Relaxed structures: Sn3GeSi2N8

A uniaxial stress strained Sn3GeSi2N8 along [010]. Positive strain is tensile. Indices refer to the conventional cell of the ordered crystal (Pm). On the hexagonal axes of the simpler crystal in which Si and Ge aren't told apart, [010] is of the type <0001>. The atoms and the rest of the lattice relaxed, so that the only stress is the imposed one.

Sn3GeSi2N8 (Pm), -1.5% uniaxial strain along [010], relaxed in PBE (VASP):
{"group": "Pm", "cell": {"a": 8.336, "b": 3.156, "c": 8.37, "beta": 119.51}, "sites": [["Ge", "1b", 0.742, 0.5, 0.5711], ["N", "1a", 0.3306, 0, 0.6672], ["N", "1a", 0.3742, 0, 0.0489], ["N", "1a", 0.6572, 0, 0.6249], ["N", "1a", 0.9538, 0, 0.3188], ["N", "1b", 0.2996, 0.5, 0.2836], ["N", "1b", 0.6663, 0.5, 0.3217], ["N", "1b", 0.7222, 0.5, 0.0108], ["N", "1b", 0.9938, 0.5, 0.7212], ["Si", "1b", 0.4278, 0.5, 0.1714], ["Si", "1b", 0.8302, 0.5, 0.2484], ["Sn", "1a", 0.1598, 0, 0.7754], ["Sn", "1a", 0.2359, 0, 0.391], ["Sn", "1a", 0.6067, 0, 0.8456]]}

Sn3GeSi2N8 (Pm), -0.75% uniaxial strain along [010], relaxed in PBE (VASP):
{"group": "Pm", "cell": {"a": 8.328, "b": 3.18, "c": 8.361, "beta": 119.52}, "sites": [["Ge", "1b", 0.7428, 0.5, 0.5716], ["N", "1a", 0.3306, 0, 0.6672], ["N", "1a", 0.3737, 0, 0.0501], ["N", "1a", 0.6593, 0, 0.6257], ["N", "1a", 0.9525, 0, 0.3172], ["N", "1b", 0.2996, 0.5, 0.2848], ["N", "1b", 0.6662, 0.5, 0.3217], ["N", "1b", 0.7209, 0.5, 0.0098], ["N", "1b", 0.9951, 0.5, 0.7205], ["Si", "1b", 0.4274, 0.5, 0.1718], ["Si", "1b", 0.8297, 0.5, 0.2477], ["Sn", "1a", 0.16, 0, 0.7758], ["Sn", "1a", 0.2352, 0, 0.3905], ["Sn", "1a", 0.6071, 0, 0.8456]]}

Sn3GeSi2N8 (Pm), +0.75% uniaxial strain along [010], relaxed in PBE (VASP):
{"group": "Pm", "cell": {"a": 8.309, "b": 3.228, "c": 8.338, "beta": 119.54}, "sites": [["Ge", "1b", 0.7442, 0.5, 0.5727], ["N", "1a", 0.3306, 0, 0.6671], ["N", "1a", 0.3728, 0, 0.0523], ["N", "1a", 0.6629, 0, 0.6271], ["N", "1a", 0.9504, 0, 0.3142], ["N", "1b", 0.2995, 0.5, 0.2868], ["N", "1b", 0.666, 0.5, 0.3218], ["N", "1b", 0.7189, 0.5, 0.0078], ["N", "1b", 0.9974, 0.5, 0.7197], ["Si", "1b", 0.4266, 0.5, 0.1726], ["Si", "1b", 0.8289, 0.5, 0.2464], ["Sn", "1a", 0.16, 0, 0.7765], ["Sn", "1a", 0.2341, 0, 0.3894], ["Sn", "1a", 0.6078, 0, 0.8456]]}

Sn3GeSi2N8 (Pm), +1.5% uniaxial strain along [010], relaxed in PBE (VASP):
{"group": "Pm", "cell": {"a": 8.299, "b": 3.252, "c": 8.327, "beta": 119.54}, "sites": [["Ge", "1b", 0.7449, 0.5, 0.5732], ["N", "1a", 0.3307, 0, 0.667], ["N", "1a", 0.3723, 0, 0.0533], ["N", "1a", 0.6648, 0, 0.6278], ["N", "1a", 0.9493, 0, 0.3127], ["N", "1b", 0.2994, 0.5, 0.2877], ["N", "1b", 0.666, 0.5, 0.3219], ["N", "1b", 0.7179, 0.5, 0.0068], ["N", "1b", 0.9985, 0.5, 0.7194], ["Si", "1b", 0.4262, 0.5, 0.1729], ["Si", "1b", 0.8284, 0.5, 0.2457], ["Sn", "1a", 0.16, 0, 0.7769], ["Sn", "1a", 0.2335, 0, 0.3889], ["Sn", "1a", 0.6082, 0, 0.8457]]}

Sn3GeSi2N8 (Pm), +1.5% uniaxial strain along [010], other dimensions held, relaxed in PBE (VASP):
{"group": "Pm", "cell": {"a": 8.319, "b": 3.252, "c": 8.35, "beta": 119.53}, "sites": [["Ge", "1b", 0.746, 0.5, 0.5732], ["N", "1a", 0.331, 0, 0.6671], ["N", "1a", 0.3714, 0, 0.0542], ["N", "1a", 0.6668, 0, 0.6288], ["N", "1a", 0.9484, 0, 0.3114], ["N", "1b", 0.3002, 0.5, 0.2895], ["N", "1b", 0.6657, 0.5, 0.3218], ["N", "1b", 0.716, 0.5, 0.0063], ["N", "1b", 0.9994, 0.5, 0.7177], ["Si", "1b", 0.4259, 0.5, 0.1739], ["Si", "1b", 0.8272, 0.5, 0.2448], ["Sn", "1a", 0.1612, 0, 0.7776], ["Sn", "1a", 0.2325, 0, 0.3891], ["Sn", "1a", 0.6083, 0, 0.8447]]}
